Relaxed structures: Ga3Al2P2Sb3

One point defect at a time was put into Ga3Al2P2Sb3: Ga-on-Al antisite (next to 3 P and 1 Sb); P-on-Sb antisite (site 1 of 3); Ga-on-Sb antisite (site 3 of 3). The perfect cell has 30 atoms. Its lattice was held, and the atoms relaxed.

A neutral Ga-on-Al antisite (next to 3 P and 1 Sb) in Ga3Al2P2Sb3 (Cm), 30-atom cell, relaxed in r2SCAN (VASP):
30
Lattice="6.8871 -6.2222 -0.0033 6.8871 6.2222 -0.0033 -5.013 0 8.8172" pbc="T T T"
Sb 9.393 -2.072 0.429
Sb 2.514 0 0.436
Sb 9.393 2.072 0.429
Ga 3.278 -2.079 1.823
Ga 10.172 0 1.815
Ga 3.278 2.079 1.823
P 5.644 -2.074 2.092
P 12.532 0 2.094
P 5.644 2.074 2.092
Al 6.174 0 3.25
Al 6.173 -4.148 3.25
Al 6.173 4.148 3.25
Sb 1.833 -2.075 4.036
Sb 8.724 0 4.028
Sb 1.833 2.075 4.036
Ga 2.394 -4.151 5.533
Ga 2.394 0 5.532
Ga 2.394 4.151 5.533
Sb 5.036 -4.146 5.658
Sb 5.036 0 5.657
Sb 5.036 4.146 5.658
Ga 5.822 -2.071 7.041
Ga -1.069 0 7.038
Ga 5.822 2.071 7.041
P 1.24 -4.151 7.607
P 1.238 0 7.61
P 1.24 4.151 7.607
Al 1.727 -2.077 8.788
Ga 8.637 0 8.796
Al 1.727 2.077 8.788

A neutral Ga-on-Al antisite (next to 3 P and 1 Sb) in Ga3Al2P2Sb3 (Cm), 30-atom cell, relaxed in PBEsol (VASP):
30
Lattice="6.8649 -6.2134 -0.0045 6.8649 6.2134 -0.0045 -4.9984 0 8.79" pbc="T T T"
Sb 9.363 -2.07 0.426
Sb 2.505 0 0.434
Sb 9.363 2.07 0.426
Ga 3.265 -2.075 1.82
Ga 10.138 0 1.81
Ga 3.265 2.075 1.82
P 5.622 -2.071 2.083
P 12.492 0 2.079
P 5.622 2.071 2.083
Al 6.151 -4.142 3.233
Al 6.154 0 3.233
Al 6.151 4.142 3.233
Sb 1.827 -2.072 4.027
Sb 8.698 0 4.017
Sb 1.827 2.072 4.027
Ga 2.384 -4.145 5.519
Ga 2.384 0 5.518
Ga 2.384 4.145 5.519
Sb 5.018 -4.14 5.639
Sb 5.018 0 5.637
Sb 5.018 4.14 5.639
Ga 5.805 -2.068 7.015
Ga -1.064 0 7.014
Ga 5.805 2.068 7.015
P 1.236 -4.152 7.585
P 1.233 0 7.586
P 1.236 4.152 7.585
Al 1.72 -2.076 8.756
Ga 8.61 0 8.764
Al 1.72 2.076 8.756

A neutral P-on-Sb antisite (site 1 of 3) in Ga3Al2P2Sb3 (Cm), 30-atom cell, relaxed in r2SCAN (VASP):
30
Lattice="6.8871 -6.2222 -0.0033 6.8871 6.2222 -0.0033 -5.013 0 8.8172" pbc="T T T"
Sb 9.374 2.074 0.427
Sb 9.401 -2.075 0.494
Sb 2.514 0.001 0.497
Ga 3.324 -2.108 1.836
Ga 10.211 0.034 1.833
Ga 3.158 2.074 1.99
P 5.705 -6.202 2.102
P 5.705 -2.094 2.102
P 5.572 2.074 2.122
Al 6.384 -4.148 3.299
Al 6.175 0.002 3.255
Al 6.175 4.146 3.255
Sb 1.841 -2.048 4.026
Sb 8.728 -0.026 4.022
P 1.826 2.074 4.036
Ga 2.344 0.149 5.408
Ga 2.344 3.999 5.408
Ga 2.412 -4.148 5.519
Sb 5.068 -4.148 5.634
Sb 5.001 0.012 5.656
Sb 5.001 4.136 5.656
Ga 5.83 2.074 7.038
Ga 5.782 -2.085 7.063
Ga -1.105 0.011 7.066
P 1.229 0.025 7.547
P 1.229 4.123 7.547
P 1.264 -4.148 7.608
Al 1.749 -2.048 8.767
Al 8.636 -0.026 8.764
Al 1.669 2.074 8.794

A neutral P-on-Sb antisite (site 1 of 3) in Ga3Al2P2Sb3 (Cm), 30-atom cell, relaxed in PBEsol (VASP):
30
Lattice="6.8649 -6.2134 -0.0045 6.8649 6.2134 -0.0045 -4.9984 0 8.79" pbc="T T T"
Sb 9.341 2.071 0.421
Sb 9.374 -2.072 0.497
Sb 2.509 0 0.501
Ga 3.315 -2.109 1.831
Ga 10.18 0.038 1.827
Ga 3.146 2.071 1.991
P 5.686 -6.191 2.093
P 5.686 -2.093 2.093
P 5.547 2.071 2.115
Al 6.153 0.001 3.239
Al 6.153 4.141 3.239
Al 6.367 -4.142 3.281
Sb 1.837 -2.045 4.015
Sb 8.702 -0.027 4.011
P 1.825 2.071 4.028
Ga 2.334 0.151 5.392
Ga 2.334 3.992 5.392
Ga 2.401 -4.142 5.503
Sb 5.049 -4.142 5.612
Sb 4.982 0.011 5.638
Sb 4.982 4.131 5.638
Ga 5.76 -2.083 7.039
Ga -1.104 0.012 7.043
Ga 5.814 2.071 7.012
P 1.223 0.025 7.518
P 1.223 4.117 7.518
P 1.261 -4.142 7.585
Al 1.744 -2.042 8.734
Al 8.609 -0.029 8.73
Al 1.657 2.071 8.764

A neutral Ga-on-Sb antisite (site 3 of 3) in Ga3Al2P2Sb3 (Cm), 30-atom cell, relaxed in r2SCAN (VASP):
30
Lattice="6.8871 -6.2222 -0.0033 6.8871 6.2222 -0.0033 -5.013 0 8.8172" pbc="T T T"
Sb 9.391 -2.058 0.4
Sb 2.511 0 0.43
Sb 9.391 2.058 0.4
Ga 3.282 -2.084 1.82
Ga 10.145 0 1.824
Ga 3.282 2.084 1.82
P 5.637 -2.061 2.105
P 12.516 0 2.101
P 5.637 2.061 2.105
Al 6.16 -4.142 3.244
Al 6.16 4.142 3.244
Al 6.094 0 3.336
Sb 1.817 -2.056 4.029
Sb 8.678 0 4.05
Sb 1.817 2.056 4.029
Ga 2.397 -4.132 5.536
Ga 2.568 0 5.533
Ga 2.397 4.132 5.536
Ga 5.009 0 5.635
Sb 5.04 -4.084 5.672
Sb 5.04 4.084 5.672
Ga 5.852 -1.893 7.006
Ga -1.056 0 7.038
Ga 5.852 1.893 7.006
P 1.251 -4.146 7.629
P 1.25 0 7.572
P 1.251 4.146 7.629
Al 1.721 -2.052 8.787
Al 8.621 0 8.794
Al 1.721 2.052 8.787

A neutral Ga-on-Sb antisite (site 3 of 3) in Ga3Al2P2Sb3 (Cm), 30-atom cell, relaxed in PBEsol (VASP):
30
Lattice="6.8649 -6.2134 -0.0045 6.8649 6.2134 -0.0045 -4.9984 0 8.79" pbc="T T T"
Sb 9.365 -2.06 0.397
Sb 2.505 0 0.434
Sb 9.365 2.06 0.397
Ga 3.27 -2.083 1.824
Ga 10.109 0 1.82
Ga 3.27 2.083 1.824
P 5.622 -2.06 2.091
P 12.474 0 2.089
P 5.622 2.06 2.091
Al 6.139 -4.137 3.23
Al 6.139 4.137 3.23
Al 6.062 0 3.32
Sb 1.818 -2.047 4.029
Sb 8.65 0 4.033
Sb 1.818 2.047 4.029
Ga 2.389 -4.13 5.518
Ga 2.556 0 5.538
Ga 2.389 4.13 5.518
Ga 4.996 0 5.596
Sb 5.025 -4.076 5.656
Sb 5.025 4.076 5.656
Ga 5.825 -1.88 6.978
Ga -1.059 0 7.014
Ga 5.825 1.88 6.978
P 1.242 0 7.549
P 1.245 -4.141 7.598
P 1.245 4.141 7.598
Al 1.714 -2.053 8.753
Al 8.59 0 8.758
Al 1.714 2.053 8.753
